Ag2TiSeTe2 (Cmc21)

This crystal was built from Ag2SnSeTe2 (Cmc21) by replacing Sn by Ti.

How was it computed?
r2SCAN: meta-GGA DFT, gave the structure
HSE06: hybrid DFT, relaxed for itself
PBEsol: plane-wave DFT, relaxed for itself

Computing times, on virtual CPUs of a shared AMD EPYC server
Method | k-points | One run
r2SCAN | 5×5×4 | 3 min on 2 CPUs
PBEsol | 5×5×4 | 2.3 min on 1 CPU
HSE06 | 5×5×4 | 1.9 min on 8 CPUs
One run is the wall time to compute the 12-atom cell from scratch, at fixed geometry with those k-points, plus any analysis of its bands, orbitals and charges, which differs between methods.

Spin-orbit coupling is left out of the properties listed below, though the crystal holds Te.

Where are the atoms?
The crystal is orthorhombic, Cmc21 (No. 36), with a = 13.070 Å, b = 7.387 Å, c = 7.296 Å. Its sites are Se 4a (0, 0.342, 0.166); Ag 8b (0.3437, 0.323, 0.492); Ti 4a (0, 0.635, 0.005); Te 8b (0.3431, 0.318, 0.114). Ti has 2 Se at 2.47 to 2.48 and 2 Te at 2.58 Å; Ag has 1 Se at 2.69 and 3 Te at 2.76 to 2.80 Å.

What is known of its stability?
At 0 K, r2SCAN finds no imaginary vibration at the zone centre.

What does the calculation predict?
Property | r2SCAN | HSE06 | PBEsol
Band gap (eV) | 0.36 | 0.90 | 0.13
Formation energy (eV/atom) | −0.464 | −0.488 | −0.309
Volume per atom (Å³) | 29.35 | 29.72 | 27.70
Harmonic-mean electron mass (m_e) | 0.679 | 0.787 | n/a
Harmonic-mean hole mass (m_e) | 0.49 | 0.52 | n/a

In r2SCAN the gap is indirect; the valence edge is mainly Te p; the conduction edge is mainly Ti d. r2SCAN+rVV10 in a DFT program has no result, as its electronic state failed the program's own checks.